Relaxed structures: LaO3

Films of LaO3 were cut with (001) or (100) faces. Each has the bulk's composition, and bare surfaces. The in-plane lattice was held at the bulk's, and all atoms relaxed.

LaO3 (Cmcm), relaxed in r2SCAN+D3(BJ)-ATM:
{"group": "Cmcm", "cell": {"a": 4.07, "b": 12.51, "c": 4.185}, "sites": [["La", "4c", 0, 0.1531, 0.25], ["O", "4c", 0, 0.2557, 0.75], ["O", "8g", 0.1618, 0.4613, 0.25]]}

The (001) surface of LaO3 (Cmcm), 10.4 Å film, relaxed in r2SCAN (doubtful: the cell's symmetry or starting geometry may have kept it from a lower structure):
20
Lattice="4.0772 0 0 -2.0386 6.2748 0 0 0 21.3061" pbc="T T F"
O -0.637 6.134 5.893
O 0.637 6.134 5.893
La 0 2.071 6.596
O 2.039 3.087 6.637
O 1.376 0.284 8.048
O 2.701 0.284 8.048
O 0 3.103 8.664
La 2.039 4.322 8.713
La 0 1.729 10.653
O 2.039 2.85 10.653
O -0.708 5.683 10.653
O 0.708 5.683 10.653
O 0 3.103 12.642
La 2.039 4.322 12.593
O 1.376 0.284 13.258
O 2.701 0.284 13.258
La 0 2.071 14.71
O 2.039 3.087 14.669
O -0.637 6.134 15.413
O 0.637 6.134 15.413

The (001) surface of LaO3 (Cmcm), 10.4 Å film, relaxed in PBEsol:
20
Lattice="4.0461 0 0 -2.023 6.2354 0 0 0 21.3061" pbc="T T F"
O -0.635 6.163 5.817
O 0.635 6.163 5.817
La 0 2.066 6.627
O 2.023 3.087 6.685
O 1.361 0.227 7.978
O 2.685 0.227 7.978
O 0 3.056 8.693
La 2.023 4.287 8.749
La 0 1.701 10.653
O 2.023 2.818 10.653
O -0.711 5.646 10.653
O 0.711 5.646 10.653
O 0 3.056 12.613
La 2.023 4.287 12.557
O 1.361 0.227 13.328
O 2.685 0.227 13.328
O 2.023 3.087 14.621
La 0 2.066 14.679
O -0.635 6.163 15.489
O 0.635 6.163 15.489

The (001) surface of LaO3 (Cmcm), 10.4 Å film, relaxed in r2SCAN+D3(BJ)-ATM:
20
Lattice="4.0703 0 0 -2.0351 6.2547 0 0 0 21.3061" pbc="T T F"
O -0.652 5.819 6.456
O 0.652 5.819 6.456
O 2.035 2.929 6.586
La 0 1.941 6.652
O 1.377 0.508 8.427
O 2.694 0.508 8.427
O 0 3.207 8.604
La 2.035 4.368 8.561
La 0 1.89 10.653
O 2.035 3.007 10.653
O -0.674 5.739 10.653
O 0.674 5.739 10.653
O 0 3.207 12.703
La 2.035 4.368 12.745
O 1.377 0.508 12.879
O 2.694 0.508 12.879
La 0 1.941 14.654
O 2.035 2.929 14.72
O -0.652 5.819 14.85
O 0.652 5.819 14.85

The (100) surface of LaO3 (Cmcm), 10.1 Å film, relaxed in r2SCAN:
40
Lattice="12.5497 0 0 0 4.1982 0 0 0 22.4087" pbc="T T F"
O 12.103 1.05 6.711
O 0.447 3.149 6.711
O 3.348 1.05 7.196
O 9.201 3.149 7.196
La 8.257 1.05 7.351
La 4.293 3.149 7.351
O 12.008 1.05 7.995
O 0.541 3.149 7.995
O 5.908 1.05 8.466
O 6.642 3.149 8.466
La 1.894 1.05 9.165
O 9.342 1.05 9.2
O 3.207 3.149 9.2
La 10.656 3.149 9.165
O 5.675 1.05 9.804
O 6.875 3.149 9.804
O 12.061 1.05 10.545
O 0.489 3.149 10.545
O 3.035 1.05 11.204
La 8.087 1.05 11.204
La 4.462 3.149 11.204
O 9.514 3.149 11.204
O 12.061 1.05 11.864
O 0.489 3.149 11.864
O 5.675 1.05 12.605
O 6.875 3.149 12.605
La 1.894 1.05 13.243
O 9.342 1.05 13.209
O 3.207 3.149 13.209
La 10.656 3.149 13.243
O 5.908 1.05 13.942
O 6.642 3.149 13.942
O 12.008 1.05 14.414
O 0.541 3.149 14.414
La 8.257 1.05 15.058
La 4.293 3.149 15.058
O 3.348 1.05 15.213
O 9.201 3.149 15.213
O 12.103 1.05 15.698
O 0.447 3.149 15.698

The (100) surface of LaO3 (Cmcm), 10.1 Å film, relaxed in PBEsol:
40
Lattice="12.4707 0 0 0 4.1531 0 0 0 22.4087" pbc="T T F"
O 12.025 1.038 6.726
O 0.445 3.115 6.726
O 3.324 1.038 7.233
O 9.147 3.115 7.233
La 8.194 1.038 7.384
La 4.276 3.115 7.384
O 11.934 1.038 8.011
O 0.537 3.115 8.011
O 5.857 1.038 8.476
O 6.614 3.115 8.476
La 1.878 1.038 9.181
O 9.291 1.038 9.217
O 3.179 3.115 9.217
La 10.592 3.115 9.181
O 5.658 1.038 9.816
O 6.812 3.115 9.816
O 11.983 1.038 10.544
O 0.487 3.115 10.544
O 3.031 1.038 11.204
La 8.042 1.038 11.204
La 4.429 3.115 11.204
O 9.44 3.115 11.204
O 11.983 1.038 11.865
O 0.487 3.115 11.865
O 5.658 1.038 12.592
O 6.812 3.115 12.592
La 1.878 1.038 13.227
O 9.291 1.038 13.192
O 3.179 3.115 13.192
La 10.592 3.115 13.227
O 5.857 1.038 13.932
O 6.614 3.115 13.932
O 11.934 1.038 14.398
O 0.537 3.115 14.398
La 8.194 1.038 15.025
La 4.276 3.115 15.025
O 3.324 1.038 15.176
O 9.147 3.115 15.176
O 12.025 1.038 15.682
O 0.445 3.115 15.682

The (100) surface of LaO3 (Cmcm), 10.1 Å film, relaxed in r2SCAN+D3(BJ)-ATM:
40
Lattice="12.5094 0 0 0 4.1853 0 0 0 22.4087" pbc="T T F"
O 12.06 1.046 6.706
O 0.449 3.139 6.706
O 3.33 1.046 7.193
O 9.179 3.139 7.193
La 8.232 1.046 7.35
La 4.278 3.139 7.35
O 11.965 1.046 7.99
O 0.544 3.139 7.99
O 5.885 1.046 8.469
O 6.625 3.139 8.469
La 1.884 1.046 9.172
O 9.311 1.046 9.202
O 3.198 3.139 9.202
La 10.625 3.139 9.172
O 5.648 1.046 9.805
O 6.861 3.139 9.805
O 12.015 1.046 10.544
O 0.494 3.139 10.544
O 3.026 1.046 11.204
La 8.057 1.046 11.204
La 4.452 3.139 11.204
O 9.483 3.139 11.204
O 12.015 1.046 11.865
O 0.494 3.139 11.865
O 5.648 1.046 12.604
O 6.861 3.139 12.604
La 1.884 1.046 13.237
O 9.311 1.046 13.207
O 3.198 3.139 13.207
La 10.625 3.139 13.237
O 5.885 1.046 13.94
O 6.625 3.139 13.94
O 11.965 1.046 14.419
O 0.544 3.139 14.419
La 8.232 1.046 15.059
La 4.278 3.139 15.059
O 3.33 1.046 15.216
O 9.179 3.139 15.216
O 12.06 1.046 15.703
O 0.449 3.139 15.703
